PaAsSe (P4/nmm)

PaAsSe was built from UAsSe (P4/nmm) by replacing U by Pa.

How was it computed?
VASP relaxed the cell in PBEsol, with PBE PAW potentials (As, Se, Pa), a 450 eV cutoff, Gaussian smearing of 0.1 eV. A copy was also relaxed with the machine-learned potential MACE-MPA-0 and mBEEF (VASP).

Computing times, on virtual CPUs of a shared Intel Xeon server
Method | k-points | One run
PBEsol (VASP) | 10×10×5 | 3.3 min on 2 CPUs
mBEEF (VASP) | 10×10×5 | 3.5 min on 6 CPUs
r2SCAN (VASP) | 10×10×5 | 4.5 min on 4 CPUs
MACE-MPA-0 | n/a | under 1 s on 1 CPU
One run is the wall time to compute the 6-atom cell from scratch, at fixed geometry with those k-points, plus any analysis of its bands, orbitals and charges, which differs between methods.

Several 5f metals to which DFT gives moments, such as δ-Pu and UAl2, really have no magnetic order. PBEsol: Without a Hubbard U, the 5f levels lie too near the Fermi level, and PBEsol's volumes for magnetic 5f compounds are typically 4 to 5% below the measured ones. mBEEF: A partly filled 5f shell can settle in one of several states, which need not be the lowest, nor the same in every cell. mBEEF is a meta-GGA that was fitted to molecules, solids and adsorption together. Bulk PaAsSe was computed with parallel spins. At its relaxed geometry under PBEsol, the lower of two antiparallel starts ends within 15 meV per magnetic atom, so the true order is left open.

Where are the atoms?
{"space_group": "P4/nmm (No. 129, origin choice 1)", "abc_angstrom": [3.963, 3.963, 8.186], "angles": [90, 90, 90], "sites": [["As", "2a", 0, 0, 0], ["Se", "2c", 0, 0.5, 0.3615], ["Pa", "2c", 0.5, 0, 0.2721]]}

What does the calculation predict?
Property | PBEsol | MACE-MPA-0 | mBEEF
Formation energy (eV/atom) | −1.157 | −1.168 | n/a
Spin moment per atom (μB) | 0.15 | n/a | 0.39
Volume per atom (Å³) | 21.43 | 22.34 | n/a
Bulk modulus (GPa) | 107 | 94 | n/a

It has no band gap in PBEsol, and the states at the Fermi level are mainly Pa f. With 13×13×6 k-points in place of 10×10×5, PBEsol gives a spin moment per atom of 0.12 μB. The hybrid HSE06 in the program VASP has no result, as it failed a test of convergence.

What is known of its stability?
At 0 K, PBEsol finds no imaginary vibration at the zone centre.